Relaxed structures: ScGa3O6

In ScGa3O6, every Ga atom was replaced by Al or In. Each began in the structure of ScGa3O6, and the atoms and the lattice relaxed within its symmetry.

ScAl3O6 (Cm), relaxed in r2SCAN (VASP):
{"group": "Cm", "cell": {"a": 10.806, "b": 2.926, "c": 6.337, "beta": 105.81}, "sites": [["Al", "2a", 0.1535, 0.5, 0.3298], ["Al", "2a", 0.344, 0, 0.6523], ["Al", "2a", 0.3748, 0.5, 0.1808], ["O", "2a", 0.0088, 0.5, 0.7867], ["O", "2a", 0.1628, 0, 0.5215], ["O", "2a", 0.204, 0, 0.1572], ["O", "2a", 0.3009, 0.5, 0.866], ["O", "2a", 0.3427, 0.5, 0.4627], ["O", "2a", 0.477, 0, 0.2165], ["Sc", "2a", 0.1316, 0, 0.8266]]}

ScIn3O6 (Cm), relaxed in r2SCAN (VASP):
{"group": "Cm", "cell": {"a": 12.035, "b": 3.263, "c": 6.886, "beta": 106.6}, "sites": [["In", "2a", 0.1485, 0.5, 0.3284], ["In", "2a", 0.3531, 0, 0.6794], ["In", "2a", 0.3639, 0.5, 0.1767], ["O", "2a", 0.0331, 0.5, 0.7967], ["O", "2a", 0.1576, 0, 0.5353], ["O", "2a", 0.2069, 0, 0.1412], ["O", "2a", 0.2885, 0.5, 0.8548], ["O", "2a", 0.3421, 0.5, 0.4723], ["O", "2a", 0.4721, 0, 0.1929], ["Sc", "2a", 0.1342, 0, 0.8224]]}

ScIn3O6 (Cm), relaxed in PBEsol (Quantum ESPRESSO):
{"group": "Cm", "cell": {"a": 11.979, "b": 3.249, "c": 6.844, "beta": 106.7}, "sites": [["In", "2a", 0.1357, 0, 0.8229], ["In", "2a", 0.147, 0.5, 0.319], ["In", "2a", 0.3512, 0, 0.6716], ["O", "2a", 0.0278, 0.5, 0.8099], ["O", "2a", 0.1575, 0, 0.5266], ["O", "2a", 0.2123, 0, 0.1452], ["O", "2a", 0.2929, 0.5, 0.8593], ["O", "2a", 0.3429, 0.5, 0.4646], ["O", "2a", 0.4664, 0, 0.2033], ["Sc", "2a", 0.3663, 0.5, 0.1776]]}

ScAl3O6 (Cm), held on the lattice of ScGa3O6, relaxed in r2SCAN (VASP):
{"group": "Cm", "cell": {"a": 11.17, "b": 3.056, "c": 6.478, "beta": 105.81}, "sites": [["Al", "2a", 0.1511, 0.5, 0.3274], ["Al", "2a", 0.3569, 0, 0.5864], ["Al", "2a", 0.397, 0.5, 0.1781], ["O", "2a", 0.0074, 0.5, 0.7545], ["O", "2a", 0.1533, 0, 0.1617], ["O", "2a", 0.1887, 0, 0.5479], ["O", "2a", 0.2864, 0.5, 0.9282], ["O", "2a", 0.3383, 0.5, 0.423], ["O", "2a", 0.4785, 0, 0.2476], ["Sc", "2a", 0.1425, 0, 0.8453]]}

ScAl3O6 (Cm), held on the lattice of ScGa3O6, relaxed in PBEsol (Quantum ESPRESSO) (doubtful: this method may have relaxed the cell to another structure than the given one):
{"group": "Cm", "cell": {"a": 11.133, "b": 3.05, "c": 6.461, "beta": 105.75}, "sites": [["Al", "2a", 0.1535, 0.5, 0.3284], ["Al", "2a", 0.3477, 0, 0.6351], ["Al", "2a", 0.3844, 0.5, 0.1791], ["O", "2a", 0.0106, 0.5, 0.771], ["O", "2a", 0.1721, 0, 0.5334], ["O", "2a", 0.1821, 0, 0.1573], ["O", "2a", 0.2986, 0.5, 0.8857], ["O", "2a", 0.3403, 0.5, 0.4506], ["O", "2a", 0.4771, 0, 0.2272], ["Sc", "2a", 0.1336, 0, 0.8321]]}
